Relaxed structures: Bi3SbSeTe5

In Bi3SbSeTe5, one Bi atom in 9 (next to 1 Se and 5 Te) was replaced by Ti, Sn or Pb. All runs used one cell of 30 atoms, in which the atoms and the lattice relaxed.

Bi3SbSeTe5 (P1), relaxed in PBE+D3(BJ):
30
Lattice="0.8669 -4.3073 -7.4119 10.1691 2.1686 -0.039 -0.8804 -8.6407 7.4255" pbc="T T T"
Te 0.86 -4.307 -7.359
Sb 8.682 -2.142 -5.21
Te 4.342 -4.309 -4.474
Te 0.452 -6.468 -3.744
Te 6.746 -6.462 -2.954
Te 6.75 -2.146 -2.958
Bi 2.271 -8.633 -2.182
Bi 2.276 -4.317 -2.187
Bi 8.363 -8.619 -1.508
Bi 8.367 -4.303 -1.512
Bi 8.372 0.013 -1.517
Se 3.693 -10.791 -0.823
Se 3.697 -6.475 -0.828
Se 3.702 -2.159 -0.832
Te -0.016 -8.631 0.062
Te -0.012 -4.315 0.058
Te 6.294 -8.619 0.788
Te 6.298 -4.303 0.783
Te 6.303 0.013 0.779
Bi 1.941 -10.791 1.437
Bi 1.946 -6.475 1.432
Bi 1.95 -2.159 1.428
Sb 7.806 -6.466 2.211
Sb 7.811 -2.15 2.207
Te 3.466 -8.634 2.947
Te 3.47 -4.318 2.942
Te -0.424 -10.793 3.677
Te -0.419 -6.477 3.672
Te 5.874 -6.471 4.463
Bi 1.4 -8.642 5.234

Ti substituting for Bi (next to 1 Se and 5 Te) in Bi3SbSeTe5 (P1), 1 in 9, spin-polarized, relaxed in PBE+D3(BJ):
30
Lattice="0.879 -4.3034 -7.3529 10.0298 2.1592 -0.0672 -0.8844 -8.6263 7.3637" pbc="T T T"
Sb 8.578 -2.131 -5.21
Te 4.158 -4.054 -4.63
Te 0.505 -6.467 -3.714
Te 6.637 -6.414 -2.986
Te 6.69 -2.144 -2.938
Bi 2.328 -4.294 -2.192
Bi 2.249 -8.612 -2.121
Bi 8.203 -8.605 -1.539
Bi 8.29 -4.319 -1.512
Bi 8.308 0.016 -1.531
Se 3.719 -6.464 -0.825
Se 3.74 -2.145 -0.83
Se 3.422 -10.784 -0.543
Te 0.035 -4.305 0.044
Te 0.089 -12.796 0.14
Te 0.061 -8.754 0.16
Te 6.207 -4.317 0.75
Te 6.245 0.023 0.722
Te 6.148 -8.632 0.764
Ti 1.762 -10.77 1.349
Bi 1.955 -6.479 1.43
Bi 1.973 -2.138 1.419
Sb 7.664 -6.476 2.178
Sb 7.74 -2.162 2.164
Te 3.242 -8.86 2.762
Te 3.45 -4.318 2.95
Te -0.271 -10.769 3.527
Te -0.417 -6.476 3.646
Te 5.737 -6.515 4.409
Bi 1.387 -8.654 5.198

Sn substituting for Bi (next to 1 Se and 5 Te) in Bi3SbSeTe5 (P1), 1 in 9, relaxed in PBE+D3(BJ):
30
Lattice="0.8765 -4.2898 -7.3721 10.1081 2.174 -0.0672 -0.8997 -8.6446 7.4073" pbc="T T T"
Te 0.887 -4.251 -7.305
Sb 8.619 -2.133 -5.202
Te 4.328 -4.254 -4.474
Te 0.451 -6.457 -3.713
Te 6.667 -6.427 -2.958
Te 6.701 -2.133 -2.952
Bi 2.28 -4.297 -2.184
Bi 2.267 -8.629 -2.146
Bi 8.375 0.034 -1.551
Bi 8.28 -8.6 -1.509
Bi 8.32 -4.3 -1.507
Se 3.665 -10.77 -0.759
Se 3.697 -6.463 -0.816
Se 3.707 -2.15 -0.82
Te -0.017 -8.659 0.094
Te -0.012 -4.31 0.071
Te 6.249 0.016 0.732
Te 6.214 -8.607 0.773
Te 6.23 -4.306 0.768
Sn 1.932 -10.778 1.422
Bi 1.939 -6.483 1.435
Bi 1.946 -2.142 1.428
Sb 7.729 -6.469 2.198
Sb 7.731 -2.138 2.163
Te 3.436 -8.661 2.916
Te 3.455 -4.317 2.94
Te -0.425 -10.787 3.662
Te -0.432 -6.478 3.669
Te 5.779 -6.493 4.438
Bi 1.389 -8.631 5.223

Pb substituting for Bi (next to 1 Se and 5 Te) in Bi3SbSeTe5 (P1), 1 in 9, relaxed in PBE+D3(BJ):
30
Lattice="0.8589 -4.2825 -7.3787 10.1108 2.1807 -0.0492 -0.8861 -8.6735 7.4387" pbc="T T T"
Te 10.945 -2.108 -7.387
Sb 8.61 -2.134 -5.174
Te 4.351 -4.328 -4.413
Te 0.433 -6.455 -3.713
Te 6.671 -6.465 -2.905
Te 6.662 -2.143 -2.944
Bi 2.266 -4.302 -2.174
Bi 2.277 -8.639 -2.14
Bi 8.287 -8.621 -1.467
Bi 8.301 -4.3 -1.486
Bi 8.324 0.017 -1.521
Se 3.737 -10.773 -0.858
Se 3.69 -6.462 -0.804
Se 3.703 -2.137 -0.827
Te 10.07 -6.445 0.031
Te 10.081 -2.137 0.033
Te 6.221 -8.625 0.819
Te 6.236 -4.321 0.803
Te 6.221 0.007 0.779
Bi 1.944 -2.14 1.432
Pb 1.959 -10.8 1.453
Bi 1.945 -6.486 1.456
Sb 7.748 -6.491 2.239
Sb 7.726 -2.151 2.2
Te 3.458 -4.308 2.935
Te 3.49 -8.598 2.978
Te 9.648 -8.633 3.67
Te -0.428 -6.489 3.688
Te 5.798 -6.496 4.476
Bi 1.422 -8.629 5.243
